Relaxed structures: ErGa3

Hydrostatic pressure was applied to ErGa3. The atoms and the lattice relaxed at each pressure.

ErGa3 (Pm-3m), spin-polarized, relaxed in PBEsol (our DFT code):
{"group": "Pm-3m", "cell": {"a": 4.164}, "sites": [["Er", "1a", 0, 0, 0], ["Ga", "3c", 0, 0.5, 0.5]]}

ErGa3 (Pm-3m), spin-polarized, relaxed in AM05+U (VASP):
{"group": "Pm-3m", "cell": {"a": 4.168}, "sites": [["Er", "1a", 0, 0, 0], ["Ga", "3c", 0, 0.5, 0.5]]}

ErGa3 (Pm-3m), at 5 GPa, spin-polarized, relaxed in PBEsol (our DFT code):
{"group": "Pm-3m", "cell": {"a": 4.079}, "sites": [["Er", "1a", 0, 0, 0], ["Ga", "3c", 0, 0.5, 0.5]]}

ErGa3 (Pm-3m), at 5 GPa, spin-polarized, relaxed in AM05+U (VASP):
{"group": "Pm-3m", "cell": {"a": 4.09}, "sites": [["Er", "1a", 0, 0, 0], ["Ga", "3c", 0, 0.5, 0.5]]}

ErGa3 (Pm-3m), at 10 GPa, spin-polarized, relaxed in PBEsol (our DFT code):
{"group": "Pm-3m", "cell": {"a": 4.016}, "sites": [["Er", "1a", 0, 0, 0], ["Ga", "3c", 0, 0.5, 0.5]]}

ErGa3 (Pm-3m), at 10 GPa, spin-polarized, relaxed in AM05+U (VASP):
{"group": "Pm-3m", "cell": {"a": 4.028}, "sites": [["Er", "1a", 0, 0, 0], ["Ga", "3c", 0, 0.5, 0.5]]}

ErGa3 (Pm-3m), at 15 GPa, spin-polarized, relaxed in PBEsol (our DFT code):
{"group": "Pm-3m", "cell": {"a": 3.965}, "sites": [["Er", "1a", 0, 0, 0], ["Ga", "3c", 0, 0.5, 0.5]]}

ErGa3 (Pm-3m), at 15 GPa, spin-polarized, relaxed in AM05+U (VASP):
{"group": "Pm-3m", "cell": {"a": 3.975}, "sites": [["Er", "1a", 0, 0, 0], ["Ga", "3c", 0, 0.5, 0.5]]}
